Computed properties of TaMoAsSb (Imm2)

TaMoAsSb was derived from TaMoAsP (Imm2; itself made from TaP by substitution) by replacing P by Sb.

r2SCAN: meta-GGA DFT (VASP), gave the structure
PBEsol: plane-wave DFT (VASP), relaxed for itself
RPA@r2SCAN: random-phase approximation (VASP), at the r2SCAN geometry
PET-OMAD-S: machine-learned potential, relaxed for itself

Computing times, on virtual CPUs of a shared AMD EPYC server
Method | k-points | One run
r2SCAN (VASP) | 12×12×12 | not given
r2SCAN (GPAW) | 12×12×12 | 14 min on 8 CPUs
PBEsol (VASP) | 12×12×12 | not given
LAK (VASP) | 12×12×12 | not given
RPA@r2SCAN (VASP) | n/a | not given
PET-OMAD-S | n/a | under 1 s on 1 CPU
PBEsol+DMFT (w2dynamics) | 10×10×10 | not given
One run is the wall time to compute the 4-atom cell from scratch, at fixed geometry with those k-points, plus any analysis of its bands, orbitals and charges, which differs between methods. The RPA's time for a cell covers about twenty starts of its program, on the primitive cell and several k-meshes, which count as one run. DMFT's k-points and times are for primitive cells, which can have fewer atoms, and one run covers its bands and all the iterations of its loop.

The RPA's numerical error is about 5 meV per atom in a crystal with a clear gap and 15 in one without, or at times three times that, so it doesn't resolve smaller differences. The Fermi velocity is from interpolated bands, which at times puts it 10 to 20% too low. The density of states is a broadened average over interpolated bands, and can be 20% or more from the value at the Fermi level itself.

data_TaMoAsSb
_symmetry_space_group_name_H-M 'Imm2'
_symmetry_Int_Tables_number 44
_cell_length_a 3.467
_cell_length_b 3.557
_cell_length_c 12.147
_cell_angle_alpha 90
_cell_angle_beta 90
_cell_angle_gamma 90
loop_
_atom_site_label
_atom_site_fract_x
_atom_site_fract_y
_atom_site_fract_z
Sb1 0 0 0.8367
As1 0 0.5 0.0814
Mo1 0.5 0 0.0134
Ta1 0 0 0.2366

Property | r2SCAN | PBEsol | RPA@r2SCAN | PET-OMAD-S
Formation energy (eV/atom) | −0.076 | −0.087 | −0.146 | −0.116
Volume per atom (Å³) | 18.72 | 18.33 | n/a | 18.32
Bulk modulus (GPa) | n/a | n/a | n/a | 165
Density of states at E_F (states/eV per atom) | 0.39 | 0.43 | n/a | n/a
Mean Fermi velocity (10⁵ m/s) | 4.2 | 4.0 | n/a | n/a

It has no band gap in r2SCAN, and the states at the Fermi level are mainly Mo d and Ta d. Dynamical mean-field theory (PBEsol+DMFT in w2dynamics; U = 3.2 eV and J = 0.53 eV on Mo d; a static U of 2 eV on As p and 2 eV on Sb p) describes the paramagnet at 600 K. Such results depend on U and J, and some true Mott insulators stay metals. The paramagnet is a Fermi liquid. It has a mass enhancement of 1.1 and no large unscreened d moment.

At 0 K, PET-OMAD-S finds no imaginary vibration in a supercell of 64 atoms.